Relaxed structures: Cd5SeTe4

In Cd5SeTe4, one Te atom in 12 (site 2 of 2) was replaced by P, As or Bi. All runs used one cell of 30 atoms, in which the atoms and the lattice relaxed.

P substituting for Te (site 2 of 2) in Cd5SeTe4 (I-4m2), 1 in 12, relaxed in r2SCAN:
30
Lattice="4.5477 4.5264 0 9.0897 -4.5207 0 -2.2738 -2.2632 -16.1066" pbc="T T T"
Te 6.814 -4.52 -14.464
Te 2.273 0.001 -14.471
Te 6.821 0.001 -14.464
Cd 4.544 -4.523 -12.776
Cd 0.003 -0.005 -12.781
Cd 4.543 0.007 -12.781
Te -0.001 -2.262 -11.094
Te 4.551 -2.259 -11.103
Te 9.084 -2.26 -11.103
Cd 6.818 -2.259 -9.403
Cd 2.286 -2.241 -9.408
Cd 2.26 2.242 -9.408
Se 6.845 -4.533 -7.992
Se 2.273 0.001 -7.961
Se 6.791 0.014 -7.992
Cd 9.092 0.004 -6.619
Cd 0.01 -0.213 -6.457
Cd 4.536 0.215 -6.457
Te 9.123 -2.292 -4.964
Te 4.513 -2.227 -4.964
P 4.547 2.264 -4.991
Cd 2.509 2.245 -3.535
Cd 6.584 2.283 -3.535
Cd 6.818 -2.259 -3.336
Te 2.273 0.001 -1.753
Te 11.371 -0.05 -1.718
Te 6.812 0.058 -1.718
Cd 0.017 0.011 -0.065
Cd 4.528 -0.009 -0.065
Cd 9.092 0.004 -0.058

P substituting for Te (site 2 of 2) in Cd5SeTe4 (I-4m2), 1 in 12, relaxed in PBEsol (doubtful: it relaxed to a cell whose proportions differ from the given one's by over 8%):
30
Lattice="4.5017 4.4802 0 8.9981 -4.4749 0 -2.2508 -2.2401 -15.9438" pbc="T T T"
Te 6.745 -4.475 -14.32
Te 2.25 0.001 -14.329
Te 6.753 0.002 -14.32
Cd 4.498 -4.477 -12.651
Cd 0.003 -0.005 -12.657
Cd 4.497 0.007 -12.657
Te -0.001 -2.239 -10.986
Te 4.505 -2.236 -10.995
Te 8.993 -2.237 -10.995
Cd 2.262 -2.218 -9.316
Cd 6.749 -2.237 -9.313
Cd 2.238 2.22 -9.316
Se 6.778 -4.486 -7.91
Se 2.25 0.001 -7.877
Se 6.72 0.013 -7.91
Cd 9 0.004 -6.546
Cd 0.009 -0.206 -6.387
Cd 4.491 0.208 -6.387
Te 9.031 -2.269 -4.908
Te 4.467 -2.204 -4.908
P 4.501 2.241 -4.936
Cd 2.479 2.223 -3.494
Cd 6.522 2.259 -3.494
Cd 6.749 -2.237 -3.297
Te 11.256 -0.054 -1.701
Te 2.25 0.001 -1.738
Te 6.744 0.061 -1.701
Cd 0.017 0.011 -0.067
Cd 4.483 -0.009 -0.067
Cd 9 0.004 -0.057

As substituting for Te (site 2 of 2) in Cd5SeTe4 (I-4m2), 1 in 12, relaxed in r2SCAN:
30
Lattice="4.5527 4.5384 0 9.0951 -4.5281 0 -2.2763 -2.2692 -16.169" pbc="T T T"
Te 6.818 -4.53 -14.512
Te 2.275 0.002 -14.52
Te 6.826 0.005 -14.512
Cd 4.546 -4.532 -12.826
Cd 0.004 -0.005 -12.831
Cd 4.545 0.009 -12.831
Te 4.552 -2.262 -11.157
Te 9.093 -2.263 -11.157
Te -0.002 -2.267 -11.149
Cd 2.283 -2.254 -9.466
Cd 6.822 -2.262 -9.466
Cd 2.266 2.257 -9.466
Se 6.836 -4.535 -8.046
Se 2.275 0.002 -8.031
Se 6.809 0.01 -8.046
Cd 9.099 0.007 -6.649
Cd 0.009 -0.162 -6.54
Cd 4.54 0.165 -6.54
Te 9.12 -2.287 -4.987
Te 4.525 -2.238 -4.987
As 4.551 2.271 -5.006
Cd 2.456 2.252 -3.483
Cd 6.646 2.29 -3.483
Cd 6.822 -2.262 -3.343
Te 2.275 0.002 -1.723
Te 6.823 0.043 -1.705
Te 11.374 -0.029 -1.705
Cd 0.008 0.009 -0.043
Cd 4.541 -0.005 -0.043
Cd 9.099 0.007 -0.032

As substituting for Te (site 2 of 2) in Cd5SeTe4 (I-4m2), 1 in 12, relaxed in PBEsol (doubtful: it relaxed to a cell whose proportions differ from the given one's by over 8%):
30
Lattice="4.51 4.4912 0 9.0083 -4.4794 0 -2.255 -2.2456 -16.0062" pbc="T T T"
Te 6.753 -4.482 -14.367
Te 2.253 0.002 -14.376
Te 6.761 0.007 -14.367
Cd 4.502 -4.483 -12.701
Cd 0.004 -0.005 -12.707
Cd 4.502 0.009 -12.707
Te -0.002 -2.244 -11.04
Te 4.507 -2.237 -11.049
Te 9.007 -2.238 -11.049
Cd 2.26 -2.23 -9.375
Cd 6.757 -2.238 -9.378
Cd 2.246 2.234 -9.375
Se 6.771 -4.485 -7.963
Se 6.744 0.01 -7.963
Se 2.253 0.002 -7.946
Cd 9.012 0.008 -6.576
Cd 0.007 -0.154 -6.472
Cd 4.499 0.158 -6.472
Te 9.032 -2.262 -4.93
Te 4.483 -2.214 -4.93
As 4.508 2.248 -4.95
Cd 2.425 2.23 -3.444
Cd 6.591 2.265 -3.444
Cd 6.757 -2.238 -3.305
Te 2.253 0.002 -1.705
Te 6.76 0.045 -1.686
Te 11.265 -0.03 -1.686
Cd 0.008 0.008 -0.046
Cd 4.498 -0.004 -0.046
Cd 9.012 0.008 -0.032

Bi substituting for Te (site 2 of 2) in Cd5SeTe4 (I-4m2), 1 in 12, relaxed in r2SCAN:
30
Lattice="4.5647 4.5548 0 9.1255 -4.5509 0 -2.2823 -2.2774 -16.3823" pbc="T T T"
Cd 2.303 -2.276 -16.369
Cd 11.386 -2.273 -16.369
Cd 6.844 -2.275 -16.339
Te 6.845 -4.559 -14.676
Te 2.282 0.001 -14.689
Te 6.844 0.009 -14.676
Cd 4.562 -4.552 -13.001
Cd 0.008 -0.009 -13.004
Cd 4.556 0.01 -13.004
Te -0.001 -2.277 -11.322
Te 4.56 -2.271 -11.336
Te 9.129 -2.279 -11.336
Cd 2.284 -2.294 -9.655
Cd 6.844 -2.275 -9.673
Cd 11.405 -2.256 -9.655
Se 2.282 0.001 -8.251
Se 6.817 -4.534 -8.215
Se 6.871 -0.016 -8.215
Cd 0.002 -0.032 -6.806
Cd 4.562 0.033 -6.806
Cd 9.127 0.003 -6.736
Te 4.554 -2.255 -5.061
Te 9.135 -2.294 -5.061
Bi 4.564 2.278 -5.046
Cd 6.844 -2.275 -3.387
Cd 2.292 2.27 -3.33
Cd 6.836 2.286 -3.33
Te 6.868 -0.017 -1.666
Te 11.385 0.022 -1.666
Te 2.282 0.001 -1.629

Bi substituting for Te (site 2 of 2) in Cd5SeTe4 (I-4m2), 1 in 12, relaxed in PBEsol (doubtful: it relaxed to a cell whose proportions differ from the given one's by over 8%):
30
Lattice="4.5225 4.5055 0 9.0414 -4.5019 0 -2.2612 -2.2527 -16.2161" pbc="T T T"
Cd 2.282 -2.25 -16.208
Cd 6.781 -2.25 -16.171
Cd 11.28 -2.25 -16.208
Te 6.782 -4.512 -14.528
Te 2.261 0.001 -14.541
Te 6.781 0.012 -14.528
Cd 4.52 -4.503 -12.872
Cd 0.008 -0.009 -12.877
Cd 4.513 0.011 -12.877
Te -0.001 -2.252 -11.211
Te 9.045 -2.255 -11.224
Te 4.517 -2.245 -11.224
Cd 2.262 -2.269 -9.561
Cd 6.781 -2.25 -9.579
Cd 11.3 -2.232 -9.561
Se 2.261 0.001 -8.164
Se 6.754 -4.486 -8.129
Se 6.809 -0.015 -8.129
Cd 0 -0.028 -6.735
Cd 4.521 0.03 -6.735
Cd 9.043 0.002 -6.658
Te 9.047 -2.273 -5.003
Te 4.515 -2.228 -5.003
Bi 4.522 2.253 -4.983
Cd 6.781 -2.25 -3.35
Cd 2.262 2.246 -3.298
Cd 6.782 2.261 -3.298
Te 2.261 0.001 -1.613
Te 6.808 -0.014 -1.648
Te 11.277 0.019 -1.648
